Relaxed structures: BaPd2As2

In BaPd2As2, every As atom was replaced by P or Bi. Each began in the structure of BaPd2As2, and the atoms and the lattice relaxed within its symmetry.

BaPd2As2 (P4/mmm), relaxed in PBEsol (GPAW):
{"group": "P4/mmm", "cell": {"a": 4.342, "c": 5.609}, "sites": [["As", "2h", 0.5, 0.5, 0.258], ["Ba", "1a", 0, 0, 0], ["Pd", "2e", 0, 0.5, 0.5]]}

BaPd2As2 (P4/mmm), relaxed in PBE (CP2K):
{"group": "P4/mmm", "cell": {"a": 4.429, "c": 5.827}, "sites": [["As", "2h", 0.5, 0.5, 0.2652], ["Ba", "1a", 0, 0, 0], ["Pd", "2e", 0, 0.5, 0.5]]}

BaPd2P2 (P4/mmm), relaxed in PBEsol (GPAW):
{"group": "P4/mmm", "cell": {"a": 4.234, "c": 5.599}, "sites": [["Ba", "1a", 0, 0, 0], ["P", "2h", 0.5, 0.5, 0.2834], ["Pd", "2e", 0, 0.5, 0.5]]}

BaPd2P2 (P4/mmm), relaxed in PBE (CP2K):
{"group": "P4/mmm", "cell": {"a": 4.317, "c": 5.728}, "sites": [["Ba", "1a", 0, 0, 0], ["P", "2h", 0.5, 0.5, 0.2874], ["Pd", "2e", 0, 0.5, 0.5]]}

BaPd2Bi2 (P4/mmm), unstable to distortion according to a learned potential, relaxed in PBE (CP2K):
{"group": "P4/mmm", "cell": {"a": 4.729, "c": 6.526}, "sites": [["Ba", "1a", 0, 0, 0], ["Bi", "2h", 0.5, 0.5, 0.2534], ["Pd", "2e", 0, 0.5, 0.5]]}

BaPd2P2 (P4/mmm), held on the lattice of BaPd2As2, relaxed in PBE (CP2K):
{"group": "P4/mmm", "cell": {"a": 4.429, "c": 5.826}, "sites": [["Ba", "1a", 0, 0, 0], ["P", "2h", 0.5, 0.5, 0.2971], ["Pd", "2e", 0, 0.5, 0.5]]}
